BiCo2F9 (P321)

The starting structure is a calculated one, made by putting other elements into a structure from the Materials Project or the Crystallography Open Database and relaxing it with the learned potential PET-OMat.

Method
The geometry is from r2SCAN (VASP, 520 eV cutoff) under symmetry constraints. Values from PBEsol (VASP) and the machine-learned potential PET-OMat-S follow a separate relaxation.

Computing times, on virtual CPUs of a shared Intel Xeon server
Method | k-points | One run
r2SCAN (VASP) | 8×8×5 | not given
r2SCAN (GPAW) | 8×8×5 | 8 min on 8 CPUs
PBEsol (VASP) | 8×8×5 | not given
rSCAN (VASP) | 8×8×5 | not given
MS0 (VASP) | 8×8×5 | not given
HSE06 (VASP) | 4×4×3 | not given
PET-OMat-S | n/a | under 1 s on 1 CPU
PBEsol+DMFT (w2dynamics) | 8×8×4 | not given
One run is the wall time to compute the 12-atom cell from scratch, at fixed geometry with those k-points, plus any analysis of its bands, orbitals and charges, which differs between methods. DMFT's k-points and times are for primitive cells, which can have fewer atoms, and one run covers its bands and all the iterations of its loop.

r2SCAN often misses the gap of magnetic compounds like this one. Bulk BiCo2F9 was computed with parallel spins. At its relaxed geometry under PBEsol, one antiparallel start ends within 15 meV per magnetic atom, so the true order is left open.

Structure
The crystal is trigonal (P321). Its primitive cell in fractional coordinates:
a, b, c = 5.037, 5.037, 7.283 Å; α, β, γ = 90°, 90°, 120°
F 0.6246 0 0.5
F 0 0.6246 0.5
F 0.3754 0.3754 0.5
F 0.0316 0.3644 0.1948
F 0.6356 0.6672 0.1948
F 0.3328 0.9684 0.1948
F 0.3644 0.0316 0.8052
F 0.6672 0.6356 0.8052
F 0.9684 0.3328 0.8052
Co 0.3333 0.6667 0.355
Co 0.6667 0.3333 0.645
Bi 0 0 0

Stability
At 0 K, PET-OMat-S finds no imaginary vibration in a supercell of 48 atoms.

Properties
Property | r2SCAN | PBEsol | PET-OMat-S
Formation energy (eV/atom) | −2.218 | −1.913 | n/a
Spin moment per atom (μB) | 0.67 | 0.63 | n/a
Volume per atom (Å³) | 13.34 | 13.82 | 14.97
Bulk modulus (GPa) | n/a | n/a | 16

It has no band gap in r2SCAN, and the states at the Fermi level are mainly Co d. Dynamical mean-field theory (PBEsol+DMFT in w2dynamics; U = 8.1 eV and J = 0.88 eV on Co d; a static U of 12 eV on F p) describes the paramagnet at 600 K. Such results depend on U and J, and a gap is typically 0.6 eV off. The paramagnet is an insulator, whose states are 68% Co d just below the gap and 97% just above. It has a gap of about 5.0 eV and unscreened d moments of up to 3.8 μB.